Relaxed structures: MgTi4N5

In MgTi4N5, every Ti atom was replaced by Zr, Sn or Hf. Each began in the structure of MgTi4N5, and the atoms and the lattice relaxed within its symmetry.

MgTi4N5 (Immm), relaxed in PBEsol:
{"group": "Immm", "cell": {"a": 2.983, "b": 4.202, "c": 14.934}, "sites": [["Mg", "2a", 0, 0, 0], ["N", "2d", 0, 0.5, 0], ["N", "4j", 0, 0.5, 0.1992], ["N", "4j", 0, 0.5, 0.3963], ["Ti", "4i", 0, 0, 0.2016], ["Ti", "4i", 0, 0, 0.4001]]}

MgTi4N5 (Immm), relaxed in HISS:
{"group": "Immm", "cell": {"a": 2.977, "b": 4.186, "c": 14.887}, "sites": [["Mg", "2a", 0, 0, 0], ["N", "2d", 0, 0.5, 0], ["N", "4j", 0, 0.5, 0.1989], ["N", "4j", 0, 0.5, 0.3959], ["Ti", "4i", 0, 0, 0.2023], ["Ti", "4i", 0, 0, 0.4006]]}

MgTi4N5 (Immm), relaxed in HSE06:
{"group": "Immm", "cell": {"a": 2.986, "b": 4.201, "c": 14.936}, "sites": [["Mg", "2a", 0, 0, 0], ["N", "2d", 0, 0.5, 0], ["N", "4j", 0, 0.5, 0.199], ["N", "4j", 0, 0.5, 0.3961], ["Ti", "4i", 0, 0, 0.2021], ["Ti", "4i", 0, 0, 0.4004]]}

MgZr4N5 (Immm), relaxed in PBEsol:
{"group": "Immm", "cell": {"a": 3.204, "b": 4.512, "c": 15.989}, "sites": [["Mg", "2a", 0, 0, 0], ["N", "2d", 0, 0.5, 0], ["N", "4j", 0, 0.5, 0.1987], ["N", "4j", 0, 0.5, 0.4004], ["Zr", "4i", 0, 0, 0.2005], ["Zr", "4i", 0, 0, 0.4016]]}

MgZr4N5 (Immm), relaxed in HSE06:
{"group": "Immm", "cell": {"a": 3.21, "b": 4.516, "c": 16.024}, "sites": [["Mg", "2a", 0, 0, 0], ["N", "2d", 0, 0.5, 0], ["N", "4j", 0, 0.5, 0.1983], ["N", "4j", 0, 0.5, 0.4003], ["Zr", "4i", 0, 0, 0.2009], ["Zr", "4i", 0, 0, 0.4017]]}

MgSn4N5 (Immm), unstable to distortion according to a learned potential, relaxed in PBEsol:
{"group": "Immm", "cell": {"a": 3.304, "b": 4.658, "c": 17.1}, "sites": [["Mg", "2a", 0, 0, 0], ["N", "2d", 0, 0.5, 0], ["N", "4j", 0, 0.5, 0.217], ["N", "4j", 0, 0.5, 0.3973], ["Sn", "4i", 0, 0, 0.1972], ["Sn", "4i", 0, 0, 0.4061]]}

MgSn4N5 (Immm), unstable to distortion according to a learned potential, relaxed in HSE06:
{"group": "Immm", "cell": {"a": 3.277, "b": 4.633, "c": 17.312}, "sites": [["Mg", "2a", 0, 0, 0], ["N", "2d", 0, 0.5, 0], ["N", "4j", 0, 0.5, 0.2207], ["N", "4j", 0, 0.5, 0.3963], ["Sn", "4i", 0, 0, 0.1976], ["Sn", "4i", 0, 0, 0.4071]]}

MgHf4N5 (Immm), relaxed in PBEsol:
{"group": "Immm", "cell": {"a": 3.17, "b": 4.466, "c": 15.841}, "sites": [["Hf", "4i", 0, 0, 0.2008], ["Hf", "4i", 0, 0, 0.4015], ["Mg", "2a", 0, 0, 0], ["N", "2d", 0, 0.5, 0], ["N", "4j", 0, 0.5, 0.1987], ["N", "4j", 0, 0.5, 0.4001]]}

MgHf4N5 (Immm), relaxed in HISS:
{"group": "Immm", "cell": {"a": 3.176, "b": 4.468, "c": 15.868}, "sites": [["Hf", "4i", 0, 0, 0.2013], ["Hf", "4i", 0, 0, 0.4015], ["Mg", "2a", 0, 0, 0], ["N", "2d", 0, 0.5, 0], ["N", "4j", 0, 0.5, 0.1982], ["N", "4j", 0, 0.5, 0.4]]}

MgHf4N5 (Immm), relaxed in HSE06:
{"group": "Immm", "cell": {"a": 3.183, "b": 4.48, "c": 15.903}, "sites": [["Hf", "4i", 0, 0, 0.2011], ["Hf", "4i", 0, 0, 0.4015], ["Mg", "2a", 0, 0, 0], ["N", "2d", 0, 0.5, 0], ["N", "4j", 0, 0.5, 0.1984], ["N", "4j", 0, 0.5, 0.4001]]}

MgHf4N5 (Immm), held on the lattice of MgTi4N5, relaxed in r2SCAN:
{"group": "Immm", "cell": {"a": 3.001, "b": 4.225, "c": 15.015}, "sites": [["Hf", "4i", 0, 0, 0.1995], ["Hf", "4i", 0, 0, 0.4021], ["Mg", "2a", 0, 0, 0], ["N", "2d", 0, 0.5, 0], ["N", "4j", 0, 0.5, 0.1989], ["N", "4j", 0, 0.5, 0.4042]]}

MgHf4N5 (Immm), held on the lattice of MgTi4N5, relaxed in PBEsol:
{"group": "Immm", "cell": {"a": 2.983, "b": 4.202, "c": 14.934}, "sites": [["Hf", "4i", 0, 0, 0.1993], ["Hf", "4i", 0, 0, 0.402], ["Mg", "2a", 0, 0, 0], ["N", "2d", 0, 0.5, 0], ["N", "4j", 0, 0.5, 0.1992], ["N", "4j", 0, 0.5, 0.4043]]}

MgHf4N5 (Immm), held on the lattice of MgTi4N5, relaxed in HSE06:
{"group": "Immm", "cell": {"a": 2.987, "b": 4.201, "c": 14.936}, "sites": [["Hf", "4i", 0, 0, 0.1996], ["Hf", "4i", 0, 0, 0.4021], ["Mg", "2a", 0, 0, 0], ["N", "2d", 0, 0.5, 0], ["N", "4j", 0, 0.5, 0.1988], ["N", "4j", 0, 0.5, 0.4043]]}
